Relaxed structures: Au4Zn3In

In Au4Zn3In, one In atom in 4 was replaced by Al, Cd or Pb. All runs used one cell of 32 atoms, in which the atoms and the lattice relaxed.

Au4Zn3In (Pmma), relaxed in PBEsol (doubtful: the k-mesh, or the interpolation on it, may be too coarse):
{"group": "Pmma", "cell": {"a": 8.701, "b": 6.796, "c": 4.423}, "sites": [["Au", "4g", 0, 0.2331, 0], ["Au", "4k", 0.25, 0.2309, 0.5], ["In", "2d", 0, 0.5, 0.5], ["Zn", "2c", 0, 0, 0.5], ["Zn", "2e", 0.25, 0, 0], ["Zn", "2f", 0.25, 0.5, 0.9999]]}

Au4Zn3In (Pmma), relaxed in HSE06 (doubtful: the k-mesh, or the interpolation on it, may be too coarse):
{"group": "Pmma", "cell": {"a": 8.812, "b": 6.845, "c": 4.478}, "sites": [["Au", "4g", 0, 0.2343, 0], ["Au", "4k", 0.25, 0.232, 0.499], ["In", "2d", 0, 0.5, 0.5], ["Zn", "2c", 0, 0, 0.5], ["Zn", "2e", 0.25, 0, 0.999], ["Zn", "2f", 0.25, 0.5, 0.9991]]}

Al substituting for In in Au4Zn3In (Pmma), 1 in 4, relaxed in PBEsol (doubtful: the k-mesh, or the interpolation on it, may be too coarse):
{"group": "C2/m", "cell": {"a": 8.833, "b": 13.485, "c": 8.671, "beta": 91.23}, "sites": [["Al", "2d", 0, 0.5, 0.5], ["Au", "8j", 0.0013, 0.1357, 0.7507], ["Au", "8j", 0.0029, 0.3715, 0.7411], ["Au", "8j", 0.2387, 0.3768, 0.5004], ["Au", "8j", 0.249, 0.1369, 0.001], ["In", "2a", 0, 0, 0], ["In", "2b", 0, 0.5, 0], ["In", "2c", 0, 0, 0.5], ["Zn", "4g", 0, 0.2541, 0], ["Zn", "4h", 0, 0.2459, 0.5], ["Zn", "4i", 0.2486, 0, 0.245], ["Zn", "4i", 0.2491, 0.5, 0.2448], ["Zn", "8j", 0.2478, 0.251, 0.2587]]}

Al substituting for In in Au4Zn3In (Pmma), 1 in 4, relaxed in HSE06 (doubtful: the k-mesh, or the interpolation on it, may be too coarse):
{"group": "C2/m", "cell": {"a": 8.94, "b": 13.572, "c": 8.788, "beta": 91.04}, "sites": [["Al", "2d", 0, 0.5, 0.5], ["Au", "8j", 0.0009, 0.3721, 0.7408], ["Au", "8j", 0.0012, 0.1349, 0.2495], ["Au", "8j", 0.2382, 0.3777, 0.501], ["Au", "8j", 0.249, 0.1364, 0.0001], ["In", "2a", 0, 0, 0], ["In", "2b", 0, 0.5, 0], ["In", "2c", 0, 0, 0.5], ["Zn", "4g", 0, 0.2539, 0], ["Zn", "4h", 0, 0.246, 0.5], ["Zn", "4i", 0.2496, 0, 0.7545], ["Zn", "4i", 0.2498, 0.5, 0.7557], ["Zn", "8j", 0.2499, 0.2489, 0.7414]]}

Cd substituting for In in Au4Zn3In (Pmma), 1 in 4, relaxed in PBEsol (doubtful: the k-mesh, or the interpolation on it, may be too coarse):
{"group": "C2/m", "cell": {"a": 8.778, "b": 13.732, "c": 8.644, "beta": 90.03}, "sites": [["Au", "8j", 0.0005, 0.1343, 0.2502], ["Au", "8j", 0.001, 0.3658, 0.2503], ["Au", "8j", 0.2496, 0.1337, 0.5003], ["Au", "8j", 0.2497, 0.3673, 0.0001], ["Cd", "2c", 0, 0, 0.5], ["In", "2a", 0, 0, 0], ["In", "2b", 0, 0.5, 0], ["In", "2d", 0, 0.5, 0.5], ["Zn", "4g", 0, 0.25, 0], ["Zn", "4h", 0, 0.249, 0.5], ["Zn", "4i", 0.2457, 0, 0.7463], ["Zn", "4i", 0.2467, 0, 0.2538], ["Zn", "8j", 0.2492, 0.2503, 0.7506]]}

Cd substituting for In in Au4Zn3In (Pmma), 1 in 4, relaxed in HSE06 (doubtful: the k-mesh, or the interpolation on it, may be too coarse):
{"group": "C2/m", "cell": {"a": 8.884, "b": 13.841, "c": 8.767, "beta": 90.01}, "sites": [["Au", "8j", 0.0001, 0.3663, 0.2504], ["Au", "8j", 0.0001, 0.1339, 0.2495], ["Au", "8j", 0.2494, 0.3665, 0.5001], ["Au", "8j", 0.2494, 0.3676, 0.0001], ["Cd", "2c", 0, 0, 0.5], ["In", "2a", 0, 0, 0], ["In", "2b", 0, 0.5, 0], ["In", "2d", 0, 0.5, 0.5], ["Zn", "4g", 0, 0.2501, 0], ["Zn", "4h", 0, 0.248, 0.5], ["Zn", "4i", 0.2468, 0, 0.7462], ["Zn", "4i", 0.247, 0, 0.2536], ["Zn", "8j", 0.2499, 0.25, 0.7505]]}

Pb substituting for In in Au4Zn3In (Pmma), 1 in 4, relaxed in PBEsol (doubtful: the k-mesh, or the interpolation on it, may be too coarse):
{"group": "C2/m", "cell": {"a": 9.009, "b": 13.588, "c": 8.746, "beta": 90.45}, "sites": [["Au", "8j", 0.0241, 0.3628, 0.2514], ["Au", "8j", 0.0475, 0.1397, 0.2409], ["Au", "8j", 0.2343, 0.3617, 0.5103], ["Au", "8j", 0.243, 0.3669, 0.0012], ["In", "2a", 0, 0, 0], ["In", "2b", 0, 0.5, 0], ["In", "2d", 0, 0.5, 0.5], ["Pb", "2c", 0, 0, 0.5], ["Zn", "4g", 0, 0.25, 0], ["Zn", "4h", 0, 0.2383, 0.5], ["Zn", "4i", 0.2288, 0.5, 0.7517], ["Zn", "4i", 0.2437, 0, 0.7485], ["Zn", "8j", 0.2121, 0.2383, 0.7494]]}

Pb substituting for In in Au4Zn3In (Pmma), 1 in 4, relaxed in HSE06 (doubtful: the k-mesh, or the interpolation on it, may be too coarse):
{"group": "C2/m", "cell": {"a": 8.979, "b": 13.791, "c": 8.894, "beta": 92.09}, "sites": [["Au", "8j", 0.0126, 0.366, 0.2504], ["Au", "8j", 0.0245, 0.1385, 0.2398], ["Au", "8j", 0.2379, 0.3622, 0.5077], ["Au", "8j", 0.2485, 0.3669, 0.9995], ["In", "2a", 0, 0, 0], ["In", "2b", 0, 0.5, 0], ["In", "2d", 0, 0.5, 0.5], ["Pb", "2c", 0, 0, 0.5], ["Zn", "4g", 0, 0.2541, 0], ["Zn", "4h", 0, 0.2418, 0.5], ["Zn", "4i", 0.2402, 0.5, 0.7519], ["Zn", "4i", 0.2455, 0, 0.7498], ["Zn", "8j", 0.2314, 0.2434, 0.75]]}
